Relaxed structures: Cr2N

Films of Cr2N with (10-10) faces were cut to different thicknesses. Each has the bulk's composition, and bare surfaces. The in-plane lattice was held at the bulk's, and all atoms relaxed.

The (10-10) surface of Cr2N (P-31m), 4.1 Å film, relaxed in r2SCAN:
9
Lattice="4.7397 0 0 0 4.3804 0 0 0 15.7236" pbc="T T F"
N 0 2.19 6.395
Cr 1.642 1.392 6.67
Cr 3.097 2.988 6.67
N 2.37 0 7.862
Cr 4.05 1.07 7.862
Cr 0.69 3.311 7.862
Cr 1.642 1.392 9.054
Cr 3.097 2.988 9.054
N 0 2.19 9.329

The (10-10) surface of Cr2N (P-31m), 4.1 Å film, relaxed in PBEsol:
9
Lattice="4.7179 0 0 0 4.3599 0 0 0 15.7236" pbc="T T F"
N 0 2.18 6.388
Cr 1.627 1.355 6.676
Cr 3.091 3.005 6.676
N 2.359 0 7.862
Cr 4.046 1.071 7.862
Cr 0.672 3.289 7.862
Cr 1.627 1.355 9.047
Cr 3.091 3.005 9.047
N 0 2.18 9.336

The (10-10) surface of Cr2N (P-31m), 8.2 Å film, relaxed in r2SCAN:
18
Lattice="4.7397 0 0 0 4.3804 0 0 0 19.809" pbc="T T F"
N 0 2.19 6.382
Cr 1.618 1.433 6.693
Cr 3.122 2.948 6.693
N 2.37 0 7.701
Cr 4.017 1.084 7.919
Cr 0.723 3.296 7.919
Cr 1.63 1.041 9.183
Cr 3.11 3.34 9.183
N 0 2.19 9.261
N 2.37 2.19 10.548
Cr 4 1.041 10.626
Cr 0.74 3.34 10.626
Cr 1.647 1.084 11.89
Cr 3.093 3.296 11.89
N 0 0 12.108
Cr 3.988 1.433 13.116
Cr 0.752 2.948 13.116
N 2.37 2.19 13.427

The (10-10) surface of Cr2N (P-31m), 8.2 Å film, relaxed in PBEsol:
18
Lattice="4.7179 0 0 0 4.3599 0 0 0 19.809" pbc="T T F"
N 0 2.18 6.383
Cr 1.607 1.407 6.7
Cr 3.111 2.953 6.7
N 2.359 0 7.737
Cr 4 1.082 7.914
Cr 0.718 3.278 7.914
Cr 1.615 1.045 9.19
Cr 3.103 3.315 9.19
N 0 2.18 9.259
N 2.359 2.18 10.55
Cr 3.974 1.045 10.619
Cr 0.744 3.315 10.619
Cr 1.641 1.082 11.895
Cr 3.077 3.278 11.895
N 0 0 12.072
Cr 3.966 1.407 13.109
Cr 0.752 2.953 13.109
N 2.359 2.18 13.426

The (10-10) surface of Cr2N (P-31m), 12.3 Å film, relaxed in r2SCAN:
27
Lattice="4.7397 0 0 0 4.3804 0 0 0 23.8944" pbc="T T F"
N 0 2.19 6.387
Cr 1.619 1.43 6.681
Cr 3.12 2.95 6.681
N 2.37 0 7.701
Cr 4.017 1.073 7.905
Cr 0.722 3.307 7.905
Cr 1.638 1.062 9.175
N 0 2.19 9.243
Cr 3.102 3.319 9.175
Cr 3.958 1.087 10.596
N 2.37 2.19 10.578
Cr 0.782 3.294 10.596
N 0 0 11.947
Cr 1.546 1.106 11.947
Cr 3.194 3.274 11.947
Cr 3.958 1.087 13.298
N 2.37 2.19 13.316
Cr 0.782 3.294 13.298
Cr 1.638 1.062 14.719
N 0 2.19 14.652
Cr 3.102 3.319 14.719
Cr 4.017 1.073 15.989
Cr 0.722 3.307 15.989
N 2.37 0 16.194
Cr 1.619 1.43 17.213
Cr 3.12 2.95 17.213
N 0 2.19 17.507

The (10-10) surface of Cr2N (P-31m), 12.3 Å film, relaxed in PBEsol:
27
Lattice="4.7179 0 0 0 4.3599 0 0 0 23.8944" pbc="T T F"
N 0 2.18 6.396
Cr 1.605 1.404 6.701
Cr 3.112 2.956 6.701
N 2.359 0 7.746
Cr 3.998 1.073 7.913
Cr 0.72 3.286 7.913
Cr 1.62 1.063 9.193
Cr 3.097 3.297 9.193
N 0 2.18 9.252
Cr 3.937 1.081 10.601
N 2.359 2.18 10.582
Cr 0.781 3.278 10.601
N 0 0 11.947
Cr 1.544 1.102 11.947
Cr 3.174 3.258 11.947
Cr 3.937 1.081 13.293
N 2.359 2.18 13.312
Cr 0.781 3.278 13.293
N 0 2.18 14.642
Cr 1.62 1.063 14.701
Cr 3.097 3.297 14.701
Cr 3.998 1.073 15.981
Cr 0.72 3.286 15.981
N 2.359 0 16.148
Cr 1.605 1.404 17.194
Cr 3.112 2.956 17.194
N 0 2.18 17.499

The (10-10) surface of Cr2N (P-31m), 16.3 Å film, relaxed in r2SCAN:
36
Lattice="4.7397 0 0 0 4.3804 0 0 0 27.9798" pbc="T T F"
N 0 2.19 6.371
Cr 1.62 1.43 6.668
Cr 3.119 2.951 6.668
N 2.37 0 7.689
Cr 4.022 1.075 7.892
Cr 0.717 3.305 7.892
Cr 1.639 1.058 9.165
N 0 2.19 9.231
Cr 3.1 3.323 9.165
Cr 3.959 1.087 10.595
N 2.37 2.19 10.566
Cr 0.78 3.294 10.595
N 0 0 11.944
Cr 1.546 1.107 11.93
Cr 3.194 3.273 11.93
Cr 3.968 1.113 13.278
N 2.37 2.19 13.304
Cr 0.772 3.267 13.278
Cr 1.598 1.113 14.702
N 0 2.19 14.675
Cr 3.142 3.267 14.702
N 2.37 0 16.036
Cr 3.916 1.107 16.05
Cr 0.824 3.273 16.05
Cr 1.59 1.087 17.385
N 0 2.19 17.414
Cr 3.15 3.294 17.385
N 2.37 2.19 18.748
Cr 4.009 1.058 18.814
Cr 0.731 3.323 18.814
Cr 1.652 1.075 20.087
Cr 3.087 3.305 20.087
N 0 0 20.291
Cr 3.99 1.43 21.312
Cr 0.75 2.951 21.312
N 2.37 2.19 21.609

The (10-10) surface of Cr2N (P-31m), 16.3 Å film, relaxed in PBEsol:
36
Lattice="4.7179 0 0 0 4.3599 0 0 0 27.9798" pbc="T T F"
N 0 2.18 6.389
Cr 1.607 1.403 6.694
Cr 3.111 2.957 6.694
N 2.359 0 7.741
Cr 4.002 1.074 7.909
Cr 0.715 3.286 7.909
Cr 1.623 1.061 9.19
N 0 2.18 9.249
Cr 3.095 3.299 9.19
Cr 3.94 1.083 10.607
N 2.359 2.18 10.58
Cr 0.778 3.277 10.607
Cr 1.541 1.103 11.941
Cr 3.177 3.256 11.941
N 0 0 11.951
Cr 3.949 1.108 13.283
N 2.359 2.18 13.307
Cr 0.769 3.252 13.283
Cr 1.59 1.108 14.696
N 0 2.18 14.672
Cr 3.128 3.252 14.696
N 2.359 0 16.029
Cr 3.9 1.103 16.039
Cr 0.818 3.256 16.039
Cr 1.581 1.083 17.373
N 0 2.18 17.4
Cr 3.137 3.277 17.373
N 2.359 2.18 18.731
Cr 3.982 1.061 18.789
Cr 0.736 3.299 18.789
Cr 1.643 1.074 20.071
Cr 3.074 3.286 20.071
N 0 0 20.238
Cr 3.965 1.403 21.286
Cr 0.752 2.957 21.286
N 2.359 2.18 21.59
